Relaxed structures: Mg4CdZnO6

Hydrostatic pressure was applied to Mg4CdZnO6. The atoms and the lattice relaxed at each pressure.

Mg4CdZnO6 (P2/m), relaxed in LDA (CP2K):
{"group": "P2/m", "cell": {"a": 5.258, "b": 3.027, "c": 7.473, "beta": 90.12}, "sites": [["Cd", "1e", 0.5, 0.5, 0], ["Mg", "2m", 0.3322, 0, 0.3391], ["Mg", "2n", 0.1657, 0.5, 0.6608], ["O", "1c", 0, 0, 0.5], ["O", "1h", 0.5, 0.5, 0.5], ["O", "2m", 0.3226, 0, 0.8113], ["O", "2n", 0.1528, 0.5, 0.1767], ["Zn", "1a", 0, 0, 0]]}

Mg4CdZnO6 (P2/m), at 4 GPa, relaxed in PBEsol (VASP):
{"group": "P2/m", "cell": {"a": 5.243, "b": 3.019, "c": 7.451, "beta": 90.09}, "sites": [["Cd", "1e", 0.5, 0.5, 0], ["Mg", "2m", 0.3317, 0, 0.339], ["Mg", "2n", 0.1657, 0.5, 0.6601], ["O", "1c", 0, 0, 0.5], ["O", "1h", 0.5, 0.5, 0.5], ["O", "2m", 0.3224, 0, 0.8101], ["O", "2n", 0.1531, 0.5, 0.1787], ["Zn", "1a", 0, 0, 0]]}

Mg4CdZnO6 (P2/m), at 8 GPa, relaxed in PBEsol (VASP):
{"group": "P2/m", "cell": {"a": 5.204, "b": 2.997, "c": 7.4, "beta": 90.08}, "sites": [["Cd", "1e", 0.5, 0.5, 0], ["Mg", "2m", 0.3317, 0, 0.3389], ["Mg", "2n", 0.1658, 0.5, 0.6595], ["O", "1c", 0, 0, 0.5], ["O", "1h", 0.5, 0.5, 0.5], ["O", "2m", 0.3221, 0, 0.8097], ["O", "2n", 0.153, 0.5, 0.1791], ["Zn", "1a", 0, 0, 0]]}

Mg4CdZnO6 (P2/m), at 12 GPa, relaxed in PBEsol (VASP):
{"group": "P2/m", "cell": {"a": 5.169, "b": 2.976, "c": 7.354, "beta": 90.06}, "sites": [["Cd", "1e", 0.5, 0.5, 0], ["Mg", "2m", 0.3317, 0, 0.3388], ["Mg", "2n", 0.1658, 0.5, 0.659], ["O", "1c", 0, 0, 0.5], ["O", "1h", 0.5, 0.5, 0.5], ["O", "2m", 0.3218, 0, 0.8093], ["O", "2n", 0.1529, 0.5, 0.1795], ["Zn", "1a", 0, 0, 0]]}

Mg4CdZnO6 (P2/m), at 12 GPa, relaxed in LDA (CP2K):
{"group": "P2/m", "cell": {"a": 5.146, "b": 2.963, "c": 7.327, "beta": 90.03}, "sites": [["Cd", "1e", 0.5, 0.5, 0], ["Mg", "2m", 0.3331, 0, 0.3387], ["Mg", "2n", 0.1642, 0.5, 0.6602], ["O", "1c", 0, 0, 0.5], ["O", "1h", 0.5, 0.5, 0.5], ["O", "2m", 0.3206, 0, 0.8105], ["O", "2n", 0.1536, 0.5, 0.1781], ["Zn", "1a", 0, 0, 0]]}

Mg4CdZnO6 (P2/m), at 16 GPa, relaxed in PBEsol (VASP):
{"group": "P2/m", "cell": {"a": 5.136, "b": 2.958, "c": 7.311, "beta": 90.05}, "sites": [["Cd", "1e", 0.5, 0.5, 0], ["Mg", "2m", 0.3318, 0, 0.3387], ["Mg", "2n", 0.1659, 0.5, 0.6586], ["O", "1c", 0, 0, 0.5], ["O", "1h", 0.5, 0.5, 0.5], ["O", "2m", 0.3216, 0, 0.8089], ["O", "2n", 0.1528, 0.5, 0.1799], ["Zn", "1a", 0, 0, 0]]}

Mg4CdZnO6 (P2/m), at 16 GPa, relaxed in LDA (CP2K):
{"group": "P2/m", "cell": {"a": 5.114, "b": 2.945, "c": 7.287, "beta": 90.03}, "sites": [["Cd", "1e", 0.5, 0.5, 0], ["Mg", "2m", 0.3329, 0, 0.3386], ["Mg", "2n", 0.1646, 0.5, 0.6596], ["O", "1c", 0, 0, 0.5], ["O", "1h", 0.5, 0.5, 0.5], ["O", "2m", 0.3206, 0, 0.81], ["O", "2n", 0.1533, 0.5, 0.1786], ["Zn", "1a", 0, 0, 0]]}
